Relaxed structures: Ga2Se3

Films of Ga2Se3 with (010) faces were cut to different thicknesses. Each has the bulk's composition, and bare surfaces. The in-plane lattice was held at the bulk's, and all atoms relaxed.

Ga2Se3 (Cc), relaxed in PBEsol (GPAW):
{"group": "Cc", "cell": {"a": 6.664, "b": 11.664, "c": 6.653, "beta": 108.88}, "sites": [["Ga", "4a", 0.4699, 0.2514, 0.9949], ["Ga", "4a", 0.4997, 0.086, 0.4987], ["Se", "4a", 0.3271, 0.0778, 0.1102], ["Se", "4a", 0.3606, 0.2641, 0.6054], ["Se", "4a", 0.3725, 0.4183, 0.1432]]}

The (010) surface of Ga2Se3 (Cc), 5.8 Å film, relaxed in PBEsol (GPAW):
10
Lattice="6.6532 0 0 -2.1565 6.3057 0 0 0 17.017" pbc="T T F"
Se 2.076 0.862 6.474
Se 4.463 4.208 6.482
Ga 2.519 3.069 7.093
Se 5.531 0.917 8.211
Ga 3.182 0.214 8.505
Ga 5.43 3.367 8.512
Se 1.126 4.07 8.806
Ga -1.886 6.222 9.924
Se 2.215 1.056 10.535
Se 4.324 4.015 10.543

The (010) surface of Ga2Se3 (Cc), 11.7 Å film, relaxed in PBEsol (GPAW):
20
Lattice="6.6532 0 0 -2.1565 6.3057 0 0 0 22.849" pbc="T T F"
Se 4.555 4.15 6.362
Se 2.031 0.88 6.602
Ga 2.595 3.105 7.044
Se 5.612 0.893 8.318
Ga 5.461 3.384 8.45
Ga 3.276 0.208 8.525
Se 1.164 4.071 8.743
Ga 4.438 6.292 10.393
Se 2.157 1.079 10.539
Se 4.343 3.938 10.471
Se 5.484 1.079 12.31
Se 1.017 3.938 12.378
Ga 1.112 6.292 12.456
Se 4.491 4.071 14.106
Ga -0.05 0.208 14.324
Ga 2.134 3.384 14.399
Se 2.285 0.893 14.531
Ga -0.731 3.105 15.805
Se 5.358 0.88 16.247
Se 1.228 4.15 16.487

The (010) surface of Ga2Se3 (Cc), 17.5 Å film, relaxed in PBEsol (GPAW):
30
Lattice="6.6532 0 0 -2.1565 6.3057 0 0 0 28.6809" pbc="T T F"
Se 4.569 4.156 6.363
Se 2.052 0.882 6.586
Ga 2.61 3.105 7.038
Se 5.631 0.896 8.315
Ga 5.474 3.386 8.45
Ga 3.295 0.208 8.51
Se 1.179 4.073 8.737
Ga 4.456 6.295 10.392
Se 2.176 1.084 10.521
Se 4.361 3.942 10.472
Se 5.514 1.08 12.316
Se 0.987 3.952 12.388
Ga 1.145 6.303 12.428
Se 4.539 4.028 14.178
Ga -0.063 0.186 14.345
Ga 2.185 3.339 14.336
Se 2.29 0.875 14.503
Se 5.392 0.799 16.292
Ga 5.55 3.15 16.253
Se 1.109 4.233 16.365
Se 2.112 0.79 18.209
Se 4.424 4.237 18.16
Ga 2.207 3.142 18.289
Se 5.584 0.92 19.944
Ga 3.226 0.233 20.231
Ga -1.11 3.361 20.171
Se 1.226 4.049 20.366
Ga -1.795 6.258 21.643
Se 4.3 4.035 22.095
Se 2.321 1.003 22.318
